Relaxed structures: Nb2W2MoS10

Sheets with different numbers of layers were taken from layered Nb2W2MoS10, stacked as in the bulk. Each sheet stands free in vacuum, and its atoms and in-plane lattice relaxed.

Nb2W2MoS10 (Cm), relaxed in rVV10:
{"group": "Cm", "cell": {"a": 27.51, "b": 3.29, "c": 6.374, "beta": 98.76}, "sites": [["Mo", "2a", 0.2007, 0, 0.4034], ["Nb", "2a", 0.1016, 0.5, 0.2046], ["Nb", "2a", 0.4003, 0, 0.8025], ["S", "2a", 0.0154, 0.5, 0.2876], ["S", "2a", 0.0495, 0.5, 0.8462], ["S", "2a", 0.1177, 0, 0.4979], ["S", "2a", 0.1527, 0, 0.0473], ["S", "2a", 0.2159, 0.5, 0.6895], ["S", "2a", 0.2502, 0.5, 0.2466], ["S", "2a", 0.314, 0, 0.8859], ["S", "2a", 0.3484, 0, 0.4432], ["S", "2a", 0.4163, 0.5, 0.0957], ["S", "2a", 0.4513, 0.5, 0.6444], ["W", "2a", 0.2982, 0.5, 0.5983], ["W", "2a", 0.499, 0.5, 0.9999]]}

A sheet of Nb2W2MoS10 (Cm), 1 layer, relaxed in r2SCAN+D3(BJ):
15
Lattice="14.1823 -0.0005 0 -0.373 3.2316 0 0 0 16.1688" pbc="T T F"
S 1.846 0.213 6.522
S 7.469 0.862 6.549
S 10.015 2.793 6.523
S 13.087 1.51 6.556
S 4.541 2.161 6.551
W 0.025 0.003 8.082
W 5.648 0.652 8.082
Nb 11.145 1.286 8.082
Nb 2.597 1.937 8.082
Mo 8.185 2.582 8.082
S 1.846 0.213 9.642
S 7.469 0.862 9.615
S 13.087 1.51 9.608
S 4.541 2.161 9.613
S 10.015 2.793 9.641

A sheet of Nb2W2MoS10 (Cm), 1 layer, relaxed in rVV10:
15
Lattice="14.3506 -0.0006 0 -0.3774 3.2702 0 0 0 16.1688" pbc="T T F"
S 1.87 0.216 6.5
S 7.557 0.872 6.525
S 13.24 1.528 6.532
S 4.592 2.187 6.527
S 10.137 2.827 6.501
W 0.025 0.003 8.082
W 5.713 0.659 8.082
Nb 11.279 1.302 8.082
Nb 2.629 1.96 8.082
Mo 8.283 2.613 8.082
S 7.557 0.872 9.639
S 13.24 1.528 9.632
S 4.592 2.187 9.637
S 1.87 0.216 9.665
S 10.137 2.827 9.663

A sheet of Nb2W2MoS10 (Cm), 2 layers, relaxed in r2SCAN+D3(BJ):
30
Lattice="14.1677 -0.0002 0 -0.3725 3.2276 0 0 0 22.2484" pbc="T T F"
S 1.843 0.213 6.534
S 10.002 2.79 6.538
S 7.461 0.861 6.568
S 13.072 1.509 6.569
S 4.538 2.159 6.566
W 0.024 0.003 8.099
W 5.64 0.651 8.103
Nb 11.134 1.285 8.099
Nb 2.595 1.935 8.097
Mo 8.176 2.579 8.105
S 7.459 0.861 9.633
S 13.071 1.509 9.62
S 4.531 2.158 9.629
S 1.845 0.213 9.656
S 10.008 2.79 9.657
S 5.585 0.645 12.61
S 11.197 1.292 12.623
S 2.656 1.942 12.616
S 8.133 2.574 12.587
S 13.764 3.224 12.589
W 3.766 0.435 14.14
Nb 9.259 1.069 14.142
Nb 0.718 1.718 14.144
Mo 6.301 2.362 14.138
W 11.945 3.014 14.144
S 5.586 0.645 15.677
S 11.196 1.292 15.675
S 2.662 1.942 15.677
S 8.128 2.573 15.706
S 13.763 3.224 15.712

A sheet of Nb2W2MoS10 (Cm), 2 layers, relaxed in rVV10:
30
Lattice="14.3463 -0.0003 0 -0.3772 3.2685 0 0 0 22.2484" pbc="T T F"
S 1.865 0.215 6.489
S 7.552 0.872 6.522
S 13.233 1.527 6.523
S 4.589 2.186 6.52
S 10.127 2.825 6.493
W 0.021 0.002 8.077
W 5.707 0.659 8.081
Nb 11.273 1.301 8.075
Nb 2.626 1.959 8.074
Mo 8.277 2.611 8.082
S 7.551 0.871 9.635
S 13.231 1.527 9.623
S 4.582 2.185 9.631
S 1.867 0.215 9.657
S 10.135 2.826 9.657
S 5.658 0.653 12.608
S 11.338 1.309 12.62
S 2.688 1.966 12.613
S 8.241 2.607 12.587
S 13.942 3.265 12.589
W 3.814 0.44 14.161
Nb 9.381 1.083 14.166
Nb 0.731 1.74 14.168
Mo 6.384 2.393 14.161
W 12.097 3.052 14.166
S 5.659 0.653 15.722
S 11.339 1.309 15.721
S 2.696 1.967 15.723
S 8.235 2.606 15.751
S 13.941 3.265 15.757
